Relaxed structures: Sb2Se2Te

The amount of Re in Sb2Se2Te was varied, by putting it in place of one Sb atom (next to 6 Se) in cells of 35, 20 and 10 atoms. In each cell the atoms and the lattice relaxed.

Sb2Se2Te (R3m), relaxed in LDA (Quantum ESPRESSO):
{"group": "R3m", "cell": {"a": 4.077, "c": 28.116}, "sites": [["Sb", "3a", 0, 0, 0.0035], ["Sb", "3a", 0, 0, 0.209], ["Se", "3a", 0, 0, 0.6048], ["Se", "3a", 0, 0, 0.8215], ["Te", "3a", 0, 0, 0.3995]]}

Sb2Se2Te (R3m), relaxed in BEEF-vdW (VASP):
{"group": "R3m", "cell": {"a": 4.187, "c": 30.52}, "sites": [["Sb", "3a", 0, 0, 0.0006], ["Sb", "3a", 0, 0, 0.2116], ["Se", "3a", 0, 0, 0.6054], ["Se", "3a", 0, 0, 0.8284], ["Te", "3a", 0, 0, 0.3924]]}

Re substituting for Sb (next to 6 Se) in Sb2Se2Te (R3m), 7.14% Re, spin-polarized, relaxed in r2SCAN+rVV10 (our DFT code):
{"group": "R3", "cell": {"a": 10.849, "c": 29.291}, "sites": [["Re", "3a", 0, 0, 0.5018], ["Sb", "3a", 0, 0, 0.2872], ["Sb", "9b", 0.0487, 0.8076, 0.1615], ["Sb", "9b", 0.0512, 0.813, 0.9538], ["Sb", "9b", 0.1407, 0.4233, 0.4962], ["Sb", "9b", 0.1435, 0.4278, 0.2872], ["Se", "3a", 0, 0, 0.1101], ["Se", "3a", 0, 0, 0.8923], ["Se", "9b", 0.0418, 0.8283, 0.551], ["Se", "9b", 0.0513, 0.8088, 0.7779], ["Se", "9b", 0.1415, 0.425, 0.8916], ["Se", "9b", 0.1647, 0.4568, 0.118], ["Te", "3a", 0, 0, 0.6815], ["Te", "9b", 0.0491, 0.8107, 0.3475], ["Te", "9b", 0.1397, 0.4298, 0.6804]]}

Re substituting for Sb (next to 6 Se) in Sb2Se2Te (R3m), 7.14% Re, spin-polarized, relaxed in rVV10 (our DFT code):
{"group": "R3", "cell": {"a": 11.115, "c": 29.044}, "sites": [["Re", "3a", 0, 0, 0.4992], ["Sb", "3a", 0, 0, 0.2888], ["Sb", "9b", 0.048, 0.8075, 0.1602], ["Sb", "9b", 0.0504, 0.8121, 0.956], ["Sb", "9b", 0.1422, 0.4249, 0.4947], ["Sb", "9b", 0.1434, 0.4274, 0.289], ["Se", "3a", 0, 0, 0.1072], ["Se", "3a", 0, 0, 0.8913], ["Se", "9b", 0.0415, 0.8294, 0.5505], ["Se", "9b", 0.0515, 0.81, 0.775], ["Se", "9b", 0.1433, 0.4254, 0.891], ["Se", "9b", 0.1665, 0.459, 0.1155], ["Te", "3a", 0, 0, 0.6839], ["Te", "9b", 0.0482, 0.8101, 0.3505], ["Te", "9b", 0.139, 0.4295, 0.6835]]}

Re substituting for Sb (next to 6 Se) in Sb2Se2Te (R3m), 7.14% Re, spin-polarized, relaxed in BEEF-vdW (VASP):
{"group": "R3", "cell": {"a": 11.044, "c": 30.279}, "sites": [["Re", "3a", 0, 0, 0.4976], ["Sb", "3a", 0, 0, 0.7138], ["Sb", "9b", 0.0489, 0.2398, 0.3794], ["Sb", "9b", 0.0543, 0.2458, 0.1696], ["Sb", "9b", 0.1395, 0.7142, 0.5049], ["Sb", "9b", 0.1478, 0.7201, 0.714], ["Se", "3a", 0, 0, 0.1074], ["Se", "3a", 0, 0, 0.8884], ["Se", "9b", 0.0406, 0.208, 0.5466], ["Se", "9b", 0.0509, 0.2429, 0.7744], ["Se", "9b", 0.1401, 0.7167, 0.8869], ["Se", "9b", 0.1627, 0.7092, 0.1162], ["Te", "3a", 0, 0, 0.3202], ["Te", "9b", 0.0434, 0.2367, 0.9883], ["Te", "9b", 0.144, 0.7152, 0.3212]]}

Re substituting for Sb (next to 6 Se) in Sb2Se2Te (R3m), 12.5% Re, spin-polarized, relaxed in r2SCAN+rVV10 (our DFT code):
{"group": "R3m", "cell": {"a": 8.185, "c": 28.935}, "sites": [["Re", "3a", 0, 0, 0.2156], ["Sb", "3a", 0, 0, 0.0075], ["Sb", "9b", 0.002, 0.501, 0.2091], ["Sb", "9b", 0.0042, 0.5021, 0.9997], ["Se", "3a", 0, 0, 0.6051], ["Se", "3a", 0, 0, 0.825], ["Se", "9b", 0.036, 0.518, 0.831], ["Se", "9b", 0.184, 0.3679, 0.9325], ["Te", "3a", 0, 0, 0.396], ["Te", "9b", 0.0015, 0.5008, 0.3956]]}

Re substituting for Sb (next to 6 Se) in Sb2Se2Te (R3m), 12.5% Re, spin-polarized, relaxed in rVV10 (our DFT code):
{"group": "R3m", "cell": {"a": 8.398, "c": 28.616}, "sites": [["Re", "3a", 0, 0, 0.213], ["Sb", "3a", 0, 0, 0.0078], ["Sb", "9b", 0.0009, 0.5004, 0.2078], ["Sb", "9b", 0.0035, 0.5018, 0.0023], ["Se", "3a", 0, 0, 0.605], ["Se", "3a", 0, 0, 0.822], ["Se", "9b", 0.0401, 0.5201, 0.8285], ["Se", "9b", 0.1843, 0.3686, 0.9317], ["Te", "3a", 0, 0, 0.3995], ["Te", "9b", 0.1671, 0.3342, 0.7317]]}

Re substituting for Sb (next to 6 Se) in Sb2Se2Te (R3m), 12.5% Re, spin-polarized, relaxed in BEEF-vdW (VASP):
{"group": "R3m", "cell": {"a": 8.333, "c": 29.753}, "sites": [["Re", "3a", 0, 0, 0.2164], ["Sb", "3a", 0, 0, 0.0072], ["Sb", "9b", 0.0015, 0.5008, 0.2096], ["Sb", "9b", 0.0042, 0.5021, 0.9992], ["Se", "3a", 0, 0, 0.6052], ["Se", "3a", 0, 0, 0.8263], ["Se", "9b", 0.0387, 0.5193, 0.8327], ["Se", "9b", 0.1846, 0.3693, 0.9324], ["Te", "3a", 0, 0, 0.3941], ["Te", "9b", 0.0014, 0.5007, 0.3941]]}

Re substituting for Sb (next to 6 Se) in Sb2Se2Te (R3m), 25% Re, spin-polarized, relaxed in r2SCAN+rVV10 (our DFT code):
10
Lattice="2.0043 -3.4716 0 4.0086 0 0 0 2.3144 19.0707" pbc="T T T"
Sb 4.009 0 0.247
Se 2.004 -1.157 2.223
Re 4.009 -2.314 3.588
Se 4.009 0 4.502
Te 2.004 -1.157 7.459
Sb 4.009 -2.314 9.256
Se 4.009 0 11.194
Sb 2.004 -1.157 13.02
Se 2.004 1.157 14.588
Te 4.009 0 17.551

Re substituting for Sb (next to 6 Se) in Sb2Se2Te (R3m), 25% Re, spin-polarized, relaxed in rVV10 (our DFT code):
10
Lattice="2.0484 -3.5478 0 4.0967 0 0 0 2.3652 19.1059" pbc="T T T"
Sb 4.097 0 0.149
Se 2.048 -1.183 2.234
Re 4.097 -2.365 3.605
Se 4.097 0 4.555
Te 2.048 -1.183 7.446
Sb 4.097 -2.365 9.26
Se 4.097 0 11.256
Sb 2.048 -1.183 13.099
Se 2.048 1.183 14.709
Te 4.097 0 17.468

Re substituting for Sb (next to 6 Se) in Sb2Se2Te (R3m), 25% Re, spin-polarized, relaxed in LDA (Quantum ESPRESSO):
10
Lattice="1.9862 -3.4403 0 3.9725 0 0 0 2.2935 18.2222" pbc="T T T"
Sb 3.972 0 0.175
Se 1.986 -1.147 2.142
Re 3.972 -2.294 3.44
Se 3.972 0 4.354
Te 1.986 -1.147 7.015
Sb 3.972 -2.294 8.805
Se 3.972 0 10.733
Sb 1.986 -1.147 12.51
Se 1.986 1.147 14.101
Te 3.972 0 16.631

Re substituting for Sb (next to 6 Se) in Sb2Se2Te (R3m), 25% Re, spin-polarized, relaxed in BEEF-vdW (VASP):
10
Lattice="2.037 -3.5282 0 4.074 0 0 0 2.3521 19.6367" pbc="T T T"
Sb 4.074 0 0.268
Se 2.037 -1.176 2.311
Re 4.074 -2.352 3.668
Se 4.074 0 4.608
Te 2.037 -1.176 7.73
Sb 4.074 -2.352 9.549
Se 4.074 0 11.515
Sb 2.037 -1.176 13.379
Se 2.037 1.176 14.961
Te 4.074 0 18.12
